Relaxed structures: Ba2Ag2SeTeF2

Biaxial strain was applied to Ba2Ag2SeTeF2 in the (100) plane. Positive strain is tensile. The atoms and the rest of the lattice relaxed, so that the only stress is the imposed one.

Ba2Ag2SeTeF2 (P4mm), relaxed in PBEsol+D3(BJ) (VASP):
{"group": "P4mm", "cell": {"a": 4.345, "c": 9.175}, "sites": [["Ag", "2c", 0, 0.5, 0.0004], ["Ba", "1a", 0, 0, 0.3237], ["Ba", "1b", 0.5, 0.5, 0.6364], ["F", "2c", 0, 0.5, 0.4826], ["Se", "1b", 0.5, 0.5, 0.1799], ["Te", "1a", 0, 0, 0.8077]]}

Ba2Ag2SeTeF2 (P4mm), relaxed in optB88-vdW (CP2K):
{"group": "P4mm", "cell": {"a": 4.508, "c": 9.614}, "sites": [["Ag", "2c", 0, 0.5, 0.0002], ["Ba", "1a", 0, 0, 0.3259], ["Ba", "1b", 0.5, 0.5, 0.633], ["F", "2c", 0, 0.5, 0.4837], ["Se", "1b", 0.5, 0.5, 0.1815], ["Te", "1a", 0, 0, 0.8056]]}

Ba2Ag2SeTeF2 (P4mm), -1.5% biaxial strain in the (100) plane, relaxed in HSE06 (our DFT code):
{"group": "Pmm2", "cell": {"a": 4.384, "b": 4.497, "c": 9.527}, "sites": [["Ag", "1b", 0, 0.5, 0.0019], ["Ag", "1c", 0.5, 0, 0.9976], ["Ba", "1a", 0, 0, 0.6724], ["Ba", "1d", 0.5, 0.5, 0.3675], ["F", "1b", 0, 0.5, 0.5181], ["F", "1c", 0.5, 0, 0.5164], ["Se", "1d", 0.5, 0.5, 0.8227], ["Te", "1a", 0, 0, 0.1899]]}

Ba2Ag2SeTeF2 (P4mm), -1.5% biaxial strain in the (100) plane, relaxed in PBEsol (our DFT code):
{"group": "Pmm2", "cell": {"a": 4.325, "b": 4.44, "c": 9.27}, "sites": [["Ag", "1b", 0, 0.5, 0.0019], ["Ag", "1c", 0.5, 0, 0.9973], ["Ba", "1a", 0, 0, 0.6753], ["Ba", "1d", 0.5, 0.5, 0.3648], ["F", "1b", 0, 0.5, 0.5186], ["F", "1c", 0.5, 0, 0.5161], ["Se", "1d", 0.5, 0.5, 0.8216], ["Te", "1a", 0, 0, 0.1908]]}

Ba2Ag2SeTeF2 (P4mm), -1.5% biaxial strain in the (100) plane, relaxed in r2SCAN (our DFT code):
{"group": "Pmm2", "cell": {"a": 4.382, "b": 4.497, "c": 9.475}, "sites": [["Ag", "1b", 0, 0.5, 0.0017], ["Ag", "1c", 0.5, 0, 0.9973], ["Ba", "1a", 0, 0, 0.673], ["Ba", "1d", 0.5, 0.5, 0.3678], ["F", "1b", 0, 0.5, 0.5187], ["F", "1c", 0.5, 0, 0.5164], ["Se", "1d", 0.5, 0.5, 0.821], ["Te", "1a", 0, 0, 0.1905]]}

Ba2Ag2SeTeF2 (P4mm), -1.5% biaxial strain in the (100) plane, relaxed in PBEsol+D3(BJ) (VASP):
{"group": "Pmm2", "cell": {"a": 4.28, "b": 4.396, "c": 9.037}, "sites": [["Ag", "1b", 0, 0.5, 0.0024], ["Ag", "1c", 0.5, 0, 0.9974], ["Ba", "1a", 0, 0, 0.6767], ["Ba", "1d", 0.5, 0.5, 0.3627], ["F", "1b", 0, 0.5, 0.5189], ["F", "1c", 0.5, 0, 0.5154], ["Se", "1d", 0.5, 0.5, 0.8187], ["Te", "1a", 0, 0, 0.194]]}

Ba2Ag2SeTeF2 (P4mm), -1.5% biaxial strain in the (100) plane, relaxed in r2SCAN+D3(BJ)-ATM (our DFT code):
{"group": "Pmm2", "cell": {"a": 4.364, "b": 4.479, "c": 9.406}, "sites": [["Ag", "1b", 0, 0.5, 0.0018], ["Ag", "1c", 0.5, 0, 0.9972], ["Ba", "1a", 0, 0, 0.6736], ["Ba", "1d", 0.5, 0.5, 0.3671], ["F", "1b", 0, 0.5, 0.5189], ["F", "1c", 0.5, 0, 0.5162], ["Se", "1d", 0.5, 0.5, 0.8203], ["Te", "1a", 0, 0, 0.1913]]}

Ba2Ag2SeTeF2 (P4mm), -1.5% biaxial strain in the (100) plane, relaxed in optB88-vdW (CP2K):
{"group": "Pmm2", "cell": {"a": 4.44, "b": 4.558, "c": 9.471}, "sites": [["Ag", "1b", 0, 0.5, 0.0023], ["Ag", "1c", 0.5, 0, 0.9977], ["Ba", "1a", 0, 0, 0.6747], ["Ba", "1d", 0.5, 0.5, 0.366], ["F", "1b", 0, 0.5, 0.5168], ["F", "1c", 0.5, 0, 0.5156], ["Se", "1d", 0.5, 0.5, 0.8175], ["Te", "1a", 0, 0, 0.1958]]}

Ba2Ag2SeTeF2 (P4mm), +1.5% biaxial strain in the (100) plane, relaxed in HSE06 (our DFT code):
{"group": "Pmm2", "cell": {"a": 4.407, "b": 4.518, "c": 9.817}, "sites": [["Ag", "1b", 0, 0.5, 0.9984], ["Ag", "1c", 0.5, 0, 0.0023], ["Ba", "1a", 0, 0, 0.3288], ["Ba", "1d", 0.5, 0.5, 0.6309], ["F", "1b", 0, 0.5, 0.4822], ["F", "1c", 0.5, 0, 0.4831], ["Se", "1d", 0.5, 0.5, 0.175], ["Te", "1a", 0, 0, 0.8129]]}

Ba2Ag2SeTeF2 (P4mm), +1.5% biaxial strain in the (100) plane, relaxed in PBEsol (our DFT code):
{"group": "Pmm2", "cell": {"a": 4.345, "b": 4.457, "c": 9.552}, "sites": [["Ag", "1b", 0, 0.5, 0.9986], ["Ag", "1c", 0.5, 0, 0.003], ["Ba", "1a", 0, 0, 0.3257], ["Ba", "1d", 0.5, 0.5, 0.6333], ["F", "1b", 0, 0.5, 0.4815], ["F", "1c", 0.5, 0, 0.4833], ["Se", "1d", 0.5, 0.5, 0.1757], ["Te", "1a", 0, 0, 0.8126]]}

Ba2Ag2SeTeF2 (P4mm), +1.5% biaxial strain in the (100) plane, relaxed in r2SCAN (our DFT code):
{"group": "Pmm2", "cell": {"a": 4.403, "b": 4.515, "c": 9.763}, "sites": [["Ag", "1b", 0, 0.5, 0.9987], ["Ag", "1c", 0.5, 0, 0.0027], ["Ba", "1a", 0, 0, 0.3281], ["Ba", "1d", 0.5, 0.5, 0.6305], ["F", "1b", 0, 0.5, 0.4815], ["F", "1c", 0.5, 0, 0.4831], ["Se", "1d", 0.5, 0.5, 0.1766], ["Te", "1a", 0, 0, 0.8123]]}

Ba2Ag2SeTeF2 (P4mm), +1.5% biaxial strain in the (100) plane, relaxed in PBEsol+D3(BJ) (VASP):
{"group": "Pmm2", "cell": {"a": 4.296, "b": 4.41, "c": 9.312}, "sites": [["Ag", "1b", 0, 0.5, 0.9981], ["Ag", "1c", 0.5, 0, 0.003], ["Ba", "1a", 0, 0, 0.3241], ["Ba", "1d", 0.5, 0.5, 0.6356], ["F", "1b", 0, 0.5, 0.4811], ["F", "1c", 0.5, 0, 0.4839], ["Se", "1d", 0.5, 0.5, 0.1785], ["Te", "1a", 0, 0, 0.8093]]}

Ba2Ag2SeTeF2 (P4mm), +1.5% biaxial strain in the (100) plane, relaxed in r2SCAN+D3(BJ)-ATM (our DFT code):
{"group": "Pmm2", "cell": {"a": 4.384, "b": 4.497, "c": 9.693}, "sites": [["Ag", "1b", 0, 0.5, 0.9986], ["Ag", "1c", 0.5, 0, 0.0029], ["Ba", "1a", 0, 0, 0.3275], ["Ba", "1d", 0.5, 0.5, 0.6312], ["F", "1b", 0, 0.5, 0.4813], ["F", "1c", 0.5, 0, 0.4833], ["Se", "1d", 0.5, 0.5, 0.1773], ["Te", "1a", 0, 0, 0.8116]]}

Ba2Ag2SeTeF2 (P4mm), +1.5% biaxial strain in the (100) plane, relaxed in optB88-vdW (CP2K):
{"group": "Pmm2", "cell": {"a": 4.459, "b": 4.576, "c": 9.759}, "sites": [["Ag", "1b", 0, 0.5, 0.9978], ["Ag", "1c", 0.5, 0, 0.0018], ["Ba", "1a", 0, 0, 0.3266], ["Ba", "1d", 0.5, 0.5, 0.6323], ["F", "1b", 0, 0.5, 0.4824], ["F", "1c", 0.5, 0, 0.4858], ["Se", "1d", 0.5, 0.5, 0.1802], ["Te", "1a", 0, 0, 0.8068]]}

Ba2Ag2SeTeF2 (P4mm), +3% biaxial strain in the (100) plane, relaxed in HSE06 (our DFT code):
{"group": "Pmm2", "cell": {"a": 4.366, "b": 4.584, "c": 9.962}, "sites": [["Ag", "1b", 0, 0.5, 0.9967], ["Ag", "1c", 0.5, 0, 0.004], ["Ba", "1a", 0, 0, 0.3293], ["Ba", "1d", 0.5, 0.5, 0.6303], ["F", "1b", 0, 0.5, 0.4822], ["F", "1c", 0.5, 0, 0.4831], ["Se", "1d", 0.5, 0.5, 0.1738], ["Te", "1a", 0, 0, 0.8142]]}

Ba2Ag2SeTeF2 (P4mm), +3% biaxial strain in the (100) plane, relaxed in PBEsol (our DFT code):
{"group": "Pmm2", "cell": {"a": 4.301, "b": 4.523, "c": 9.693}, "sites": [["Ag", "1b", 0, 0.5, 0.9967], ["Ag", "1c", 0.5, 0, 0.0052], ["Ba", "1a", 0, 0, 0.3262], ["Ba", "1d", 0.5, 0.5, 0.6325], ["F", "1b", 0, 0.5, 0.4809], ["F", "1c", 0.5, 0, 0.4837], ["Se", "1d", 0.5, 0.5, 0.1744], ["Te", "1a", 0, 0, 0.8141]]}

Ba2Ag2SeTeF2 (P4mm), +3% biaxial strain in the (100) plane, relaxed in r2SCAN (our DFT code):
{"group": "Pmm2", "cell": {"a": 4.36, "b": 4.582, "c": 9.908}, "sites": [["Ag", "1b", 0, 0.5, 0.9971], ["Ag", "1c", 0.5, 0, 0.0044], ["Ba", "1a", 0, 0, 0.3286], ["Ba", "1d", 0.5, 0.5, 0.6298], ["F", "1b", 0, 0.5, 0.481], ["F", "1c", 0.5, 0, 0.4836], ["Se", "1d", 0.5, 0.5, 0.1755], ["Te", "1a", 0, 0, 0.8136]]}

Ba2Ag2SeTeF2 (P4mm), +3% biaxial strain in the (100) plane, relaxed in PBEsol+D3(BJ) (VASP):
{"group": "Pmm2", "cell": {"a": 4.249, "b": 4.475, "c": 9.449}, "sites": [["Ag", "1b", 0, 0.5, 0.9958], ["Ag", "1c", 0.5, 0, 0.0055], ["Ba", "1a", 0, 0, 0.3246], ["Ba", "1d", 0.5, 0.5, 0.6349], ["F", "1b", 0, 0.5, 0.48], ["F", "1c", 0.5, 0, 0.4849], ["Se", "1d", 0.5, 0.5, 0.1771], ["Te", "1a", 0, 0, 0.8109]]}

Ba2Ag2SeTeF2 (P4mm), +3% biaxial strain in the (100) plane, relaxed in r2SCAN+D3(BJ)-ATM (our DFT code):
{"group": "Pmm2", "cell": {"a": 4.34, "b": 4.563, "c": 9.836}, "sites": [["Ag", "1b", 0, 0.5, 0.9968], ["Ag", "1c", 0.5, 0, 0.0048], ["Ba", "1a", 0, 0, 0.328], ["Ba", "1d", 0.5, 0.5, 0.6306], ["F", "1b", 0, 0.5, 0.4806], ["F", "1c", 0.5, 0, 0.4839], ["Se", "1d", 0.5, 0.5, 0.1761], ["Te", "1a", 0, 0, 0.8129]]}

Ba2Ag2SeTeF2 (P4mm), +3% biaxial strain in the (100) plane, relaxed in optB88-vdW (CP2K):
{"group": "Pmm2", "cell": {"a": 4.417, "b": 4.643, "c": 9.903}, "sites": [["Ag", "1b", 0, 0.5, 0.9961], ["Ag", "1c", 0.5, 0, 0.0031], ["Ba", "1a", 0, 0, 0.3272], ["Ba", "1d", 0.5, 0.5, 0.6316], ["F", "1b", 0, 0.5, 0.4832], ["F", "1c", 0.5, 0, 0.4854], ["Se", "1d", 0.5, 0.5, 0.179], ["Te", "1a", 0, 0, 0.808]]}

Ba2Ag2SeTeF2 (P4mm), +3% biaxial strain in the (100) plane, other dimensions held, relaxed in HSE06 (our DFT code):
{"group": "Pmm2", "cell": {"a": 4.451, "b": 4.584, "c": 9.962}, "sites": [["Ag", "1b", 0, 0.5, 0.9984], ["Ag", "1c", 0.5, 0, 0.0022], ["Ba", "1a", 0, 0, 0.3301], ["Ba", "1d", 0.5, 0.5, 0.6292], ["F", "1b", 0, 0.5, 0.4828], ["F", "1c", 0.5, 0, 0.4827], ["Se", "1d", 0.5, 0.5, 0.1731], ["Te", "1a", 0, 0, 0.8153]]}

Ba2Ag2SeTeF2 (P4mm), +3% biaxial strain in the (100) plane, other dimensions held, relaxed in PBEsol (our DFT code):
{"group": "Pmm2", "cell": {"a": 4.391, "b": 4.523, "c": 9.693}, "sites": [["Ag", "1b", 0, 0.5, 0.9987], ["Ag", "1c", 0.5, 0, 0.0032], ["Ba", "1a", 0, 0, 0.3269], ["Ba", "1d", 0.5, 0.5, 0.6314], ["F", "1b", 0, 0.5, 0.4819], ["F", "1c", 0.5, 0, 0.4828], ["Se", "1d", 0.5, 0.5, 0.1733], ["Te", "1a", 0, 0, 0.8155]]}

Ba2Ag2SeTeF2 (P4mm), +3% biaxial strain in the (100) plane, other dimensions held, relaxed in r2SCAN (our DFT code):
{"group": "Pmm2", "cell": {"a": 4.449, "b": 4.582, "c": 9.908}, "sites": [["Ag", "1b", 0, 0.5, 0.9989], ["Ag", "1c", 0.5, 0, 0.0026], ["Ba", "1a", 0, 0, 0.3294], ["Ba", "1d", 0.5, 0.5, 0.6286], ["F", "1b", 0, 0.5, 0.4819], ["F", "1c", 0.5, 0, 0.4828], ["Se", "1d", 0.5, 0.5, 0.1747], ["Te", "1a", 0, 0, 0.8147]]}

Ba2Ag2SeTeF2 (P4mm), +3% biaxial strain in the (100) plane, other dimensions held, relaxed in PBEsol+D3(BJ) (VASP):
{"group": "Pmm2", "cell": {"a": 4.345, "b": 4.475, "c": 9.449}, "sites": [["Ag", "1b", 0, 0.5, 0.9981], ["Ag", "1c", 0.5, 0, 0.0032], ["Ba", "1a", 0, 0, 0.3253], ["Ba", "1d", 0.5, 0.5, 0.6338], ["F", "1b", 0, 0.5, 0.4814], ["F", "1c", 0.5, 0, 0.4836], ["Se", "1d", 0.5, 0.5, 0.1759], ["Te", "1a", 0, 0, 0.8122]]}

Ba2Ag2SeTeF2 (P4mm), +3% biaxial strain in the (100) plane, other dimensions held, relaxed in r2SCAN+D3(BJ)-ATM (our DFT code):
{"group": "Pmm2", "cell": {"a": 4.43, "b": 4.563, "c": 9.836}, "sites": [["Ag", "1b", 0, 0.5, 0.9987], ["Ag", "1c", 0.5, 0, 0.0029], ["Ba", "1a", 0, 0, 0.3287], ["Ba", "1d", 0.5, 0.5, 0.6294], ["F", "1b", 0, 0.5, 0.4817], ["F", "1c", 0.5, 0, 0.483], ["Se", "1d", 0.5, 0.5, 0.1753], ["Te", "1a", 0, 0, 0.814]]}

Ba2Ag2SeTeF2 (P4mm), +3% biaxial strain in the (100) plane, other dimensions held, relaxed in optB88-vdW (CP2K):
{"group": "Pmm2", "cell": {"a": 4.508, "b": 4.643, "c": 9.903}, "sites": [["Ag", "1b", 0, 0.5, 0.9975], ["Ag", "1c", 0.5, 0, 0.0015], ["Ba", "1a", 0, 0, 0.3279], ["Ba", "1d", 0.5, 0.5, 0.6304], ["F", "1b", 0, 0.5, 0.484], ["F", "1c", 0.5, 0, 0.4847], ["Se", "1d", 0.5, 0.5, 0.1785], ["Te", "1a", 0, 0, 0.809]]}
